Relaxed structures: MgLa2Y

One point defect at a time was put into MgLa2Y: La vacancy (site 1 of 2); Mg-on-La antisite (site 2 of 2); O interstitial. The perfect cell has 36 atoms. Its lattice was held, and the atoms relaxed.

A neutral La vacancy (site 1 of 2) in MgLa2Y (I-4m2), 36-atom cell, relaxed in r2SCAN:
{"group": "I-4m2", "cell": {"a": 15.097, "c": 10.283}, "sites": [["La", "2d", 0, 0.5, 0.75], ["La", "8g", 0.1632, 0.1632, 0], ["La", "8h", 0.1687, 0.3313, 0.25], ["La", "8i", 0, 0.1557, 0.7284], ["La", "8i", 0, 0.3365, 0.5055], ["Mg", "2c", 0, 0.5, 0.25], ["Mg", "8h", 0.1672, 0.3328, 0.75], ["Mg", "8i", 0, 0.1721, 0.2521], ["Y", "2a", 0, 0, 0], ["Y", "8g", 0.1687, 0.1687, 0.5], ["Y", "8i", 0, 0.3311, 0.9964]]}

A neutral La vacancy (site 1 of 2) in MgLa2Y (I-4m2), 36-atom cell, relaxed in PBEsol:
{"group": "I-4m2", "cell": {"a": 14.778, "c": 10.058}, "sites": [["La", "2c", 0, 0.5, 0.25], ["La", "8g", 0.1645, 0.1645, 0.5], ["La", "8h", 0.168, 0.332, 0.75], ["La", "8i", 0, 0.1597, 0.2357], ["La", "8i", 0, 0.3352, 0.0034], ["Mg", "2d", 0, 0.5, 0.75], ["Mg", "8h", 0.1672, 0.3328, 0.25], ["Mg", "8i", 0, 0.1704, 0.7509], ["Y", "2b", 0, 0, 0.5], ["Y", "8g", 0.1667, 0.1667, 0], ["Y", "8i", 0, 0.3319, 0.4966]]}

A neutral Mg-on-La antisite (site 2 of 2) in MgLa2Y (I-4m2), 36-atom cell, relaxed in r2SCAN:
{"group": "I-4m2", "cell": {"a": 15.097, "c": 10.283}, "sites": [["La", "2d", 0, 0.5, 0.75], ["La", "8g", 0.1662, 0.1662, 0.5], ["La", "8h", 0.1664, 0.3336, 0.25], ["La", "8i", 0, 0.1696, 0.7537], ["La", "8i", 0, 0.3371, 0.9997], ["Mg", "2a", 0, 0, 0], ["Mg", "2b", 0, 0, 0.5], ["Mg", "8g", 0.1668, 0.1668, 0], ["Mg", "8i", 0, 0.332, 0.4983], ["Y", "2c", 0, 0.5, 0.25], ["Y", "8h", 0.1683, 0.3317, 0.75], ["Y", "8i", 0, 0.1611, 0.2391]]}

A neutral Mg-on-La antisite (site 2 of 2) in MgLa2Y (I-4m2), 36-atom cell, relaxed in PBEsol:
{"group": "I-4m2", "cell": {"a": 14.778, "c": 10.058}, "sites": [["La", "2d", 0, 0.5, 0.75], ["La", "8g", 0.167, 0.167, 0.5], ["La", "8h", 0.1669, 0.3331, 0.25], ["La", "8i", 0, 0.1686, 0.7538], ["La", "8i", 0, 0.3358, 0.9999], ["Mg", "2a", 0, 0, 0], ["Mg", "2b", 0, 0, 0.5], ["Mg", "8g", 0.1661, 0.1661, 0], ["Mg", "8i", 0, 0.3324, 0.4983], ["Y", "2c", 0, 0.5, 0.25], ["Y", "8h", 0.1675, 0.3325, 0.75], ["Y", "8i", 0, 0.1635, 0.2416]]}

A neutral O interstitial in MgLa2Y (I-4m2), 36-atom cell, relaxed in r2SCAN:
{"group": "Imm2", "cell": {"a": 15.097, "b": 15.097, "c": 10.283}, "sites": [["La", "2a", 0, 0, 0.4614], ["La", "2b", 0, 0.5, 0.6555], ["La", "4c", 0.1601, 0.5, 0.9135], ["La", "4c", 0.1849, 0, 0.1914], ["La", "4d", 0, 0.1663, 0.67], ["La", "4d", 0, 0.321, 0.4072], ["La", "8e", 0.1491, 0.322, 0.1784], ["La", "8e", 0.1698, 0.1561, 0.9185], ["Mg", "2a", 0, 0, 0.8902], ["Mg", "4c", 0.1578, 0.5, 0.4204], ["Mg", "4d", 0, 0.324, 0.9152], ["Mg", "8e", 0.1758, 0.1643, 0.4325], ["O", "2a", 0, 0, 0.2395], ["Y", "2b", 0, 0.5, 0.1815], ["Y", "4c", 0.1947, 0, 0.6598], ["Y", "4d", 0, 0.1337, 0.1575], ["Y", "8e", 0.1635, 0.3249, 0.6752]]}

A neutral O interstitial in MgLa2Y (I-4m2), 36-atom cell, relaxed in PBEsol:
{"group": "Imm2", "cell": {"a": 14.778, "b": 14.778, "c": 10.058}, "sites": [["La", "2a", 0, 0, 0.446], ["La", "2b", 0, 0.5, 0.6664], ["La", "4c", 0.1633, 0.5, 0.9207], ["La", "4c", 0.1726, 0, 0.1708], ["La", "4d", 0, 0.1664, 0.6715], ["La", "4d", 0, 0.3288, 0.4157], ["La", "8e", 0.1615, 0.3281, 0.1749], ["La", "8e", 0.171, 0.1659, 0.9208], ["Mg", "2a", 0, 0, 0.9035], ["Mg", "4c", 0.161, 0.5, 0.4205], ["Mg", "4d", 0, 0.3301, 0.9222], ["Mg", "8e", 0.1689, 0.1635, 0.4265], ["O", "2a", 0, 0, 0.2108], ["Y", "2b", 0, 0.5, 0.1726], ["Y", "4c", 0.179, 0, 0.6744], ["Y", "4d", 0, 0.1501, 0.169], ["Y", "8e", 0.1636, 0.3306, 0.6747]]}
